Monoclinic GaSc2BP4 from first principles

GaSc2BP4 was derived from GaAl2BN4 (Pm; itself made from BN by substitution) by replacing N by P, then replacing Al by In, then replacing In by Sc.

Our DFT code relaxed the cell in r2SCAN, with our DFT code's soft PAW datasets, plane waves to 500 eV, Gaussian smearing of 0.1 eV. A copy was also relaxed with the hybrid HSE06 (our DFT code), PBEsol (our DFT code) and the machine-learned potential PET-OMat-S.

Computing times, on virtual CPUs of a shared AMD EPYC server
Method | k-points | One run
r2SCAN (our DFT code) | 7×11×5 | 84 s on 1 CPU
PBEsol (our DFT code) | 7×11×5 | 50 s on 1 CPU
LAK (VASP) | 7×11×5 | not given
MGGAC (VASP) | 7×11×5 | not given
HSE06 (our DFT code) | 7×10×5 | 64 s on 6 CPUs
PET-OMat-S | n/a | under 1 s on 1 CPU
One run is the wall time to compute the 8-atom cell from scratch, at fixed geometry with those k-points, plus any analysis of its bands, orbitals and charges, which differs between methods.

The cell's proportions changed by 58% as it relaxed. The formation energy's elemental references include orthorhombic P. HSE06 tends to make a metal's bands too wide and its moments too large, so a GGA is often nearer to measurement. The density of states is a broadened average over interpolated bands, and can be 20% or more from the value at the Fermi level itself.

Formation energy (eV/atom): r2SCAN gives −0.652, HSE06 gives −0.631, PBEsol gives −0.580, PET-OMat-S gives −0.551
Volume per atom (Å³): r2SCAN gives 17.36, HSE06 gives 17.28, PBEsol gives 16.59, PET-OMat-S gives 17.40
Bulk modulus (GPa): PBEsol gives 85, PET-OMat-S gives 74
Density of states at E_F (states/eV per atom): r2SCAN gives 0.17, HSE06 gives 0.09, PBEsol gives 0.24
Shear modulus (GPa): PBEsol gives 46, PET-OMat-S gives 41
Debye temperature from elasticity (K): PBEsol gives 460, PET-OMat-S gives 438

It has no band gap in r2SCAN, and the states at the Fermi level are mainly P p and Sc d. It has none in HSE06 either.

At 0 K, r2SCAN finds no imaginary vibration at the zone centre.

The crystal is monoclinic (Pm). Its primitive cell in POSCAR format:
GaSc2BP4
1.0
4.1334 0 -0.0045
0 3.7039 0
0.0018 0 9.0703
B P Sc Ga
1 4 2 1
Direct
0.9824 0 0.4995
0.6656 0.5 0.0189
0.1788 0 0.7045
0.7397 0.5 0.4731
0.1495 0 0.2967
0.1508 0 0.0083
0.6645 0.5 0.7414
0.4688 0.5 0.2576